Relaxed structures: NbPtS4

In NbPtS4 at 1 GPa, every Nb atom was replaced by Sn or Ta. Each began in the structure of NbPtS4, and the atoms and the lattice relaxed at 1 GPa within its symmetry.

NbPtS4 (C2/m), at 1 GPa, relaxed in optB88-vdW (CP2K):
{"group": "C2/m", "cell": {"a": 12.613, "b": 3.524, "c": 6.034, "beta": 118.24}, "sites": [["Nb", "2a", 0, 0, 0], ["Pt", "2d", 0, 0.5, 0.5], ["S", "4i", 0.1259, 0, 0.4633], ["S", "4i", 0.1296, 0.5, 0.9563]]}

SnPtS4 (C2/m), at 1 GPa, relaxed in PBE+D3(BJ) (VASP):
{"group": "C2/m", "cell": {"a": 12.232, "b": 3.608, "c": 6.248, "beta": 120.42}, "sites": [["Pt", "2d", 0, 0.5, 0.5], ["S", "4i", 0.1239, 0, 0.4767], ["S", "4i", 0.1307, 0.5, 0.9416], ["Sn", "2a", 0, 0, 0]]}

SnPtS4 (C2/m), at 1 GPa, relaxed in optB88-vdW (CP2K):
{"group": "C2/m", "cell": {"a": 12.485, "b": 3.666, "c": 6.348, "beta": 119.97}, "sites": [["Pt", "2d", 0, 0.5, 0.5], ["S", "4i", 0.1227, 0, 0.4755], ["S", "4i", 0.1289, 0.5, 0.9378], ["Sn", "2a", 0, 0, 0]]}

TaPtS4 (C2/m), at 1 GPa, relaxed in PBE+D3(BJ) (VASP):
{"group": "C2/m", "cell": {"a": 12.309, "b": 3.476, "c": 5.947, "beta": 118.72}, "sites": [["Pt", "2d", 0, 0.5, 0.5], ["S", "4i", 0.1288, 0, 0.4649], ["S", "4i", 0.1315, 0.5, 0.9588], ["Ta", "2a", 0, 0, 0]]}

TaPtS4 (C2/m), at 1 GPa, relaxed in optB88-vdW (CP2K):
{"group": "C2/m", "cell": {"a": 12.655, "b": 3.523, "c": 6.02, "beta": 118.15}, "sites": [["Pt", "2d", 0, 0.5, 0.5], ["S", "4i", 0.125, 0, 0.4582], ["S", "4i", 0.1275, 0.5, 0.9568], ["Ta", "2a", 0, 0, 0]]}
